Crystal record: DyLaRu6BC3 (P-6m2)

This crystal was built from DyLaRu6B4 (P6/mmm; itself made from DyRu3B2 by substitution) by replacing 75% of the B by C in an ordered pattern.

How was it computed?
We optimised the atoms and lattice with plane-wave PBE in VASP, keeping the symmetry. For comparison we relaxed it with the machine-learned potential MACE-MPA-0.

Computing times, on virtual CPUs of a shared Intel Xeon (Granite Rapids) server
Method | k-points | One run
PBE (VASP) | 7×7×5 | not given
r2SCAN+D3(BJ)-ATM (our DFT code) | 7×7×5 | 2.3 min on 16 CPUs
MACE-MPA-0 | n/a | under 1 s on 1 CPU
One run is the wall time to compute the 12-atom cell from scratch, at fixed geometry with those k-points, plus any analysis of its bands, orbitals and charges, which differs between methods.

The density of states is a broadened average over interpolated bands, and can be 20% or more from the value at the Fermi level itself. The formation energy's elemental references include diamond-cubic C. PBE: Without U the 4f levels lie too near the Fermi level. The spins were started parallel, and another order may lie lower.

Where are the atoms?
Hexagonal, P-6m2 (No. 187), with a = 5.541 Å, c = 5.855 Å
C 1c (1/3, 2/3, 0), 1e (2/3, 1/3, 0), 1d (1/3, 2/3, 1/2)
B 1f (2/3, 1/3, 1/2)
Ru 6n (0.0027, 0.5013, 0.250)
La 1a (0, 0, 0)
Dy 1b (0, 0, 1/2)

What does the calculation predict?
Property | PBE | MACE-MPA-0
Formation energy (eV/atom) | n/a | −0.149
Spin moment per atom (μB) | 0.42 | n/a
Volume per atom (Å³) | 12.97 | 13.08
Bulk modulus (GPa) | n/a | 234
Density of states within 0.4 eV of E_F (states/eV per atom) | 0.80 | n/a

It has no band gap in PBE, and the states at the Fermi level are mainly Dy f and Ru d. PBE+U in our DFT code has no result, as its electronic state failed the program's own checks.

What is known of its stability?
At 0 K, MACE-MPA-0 finds no imaginary vibration at the zone centre.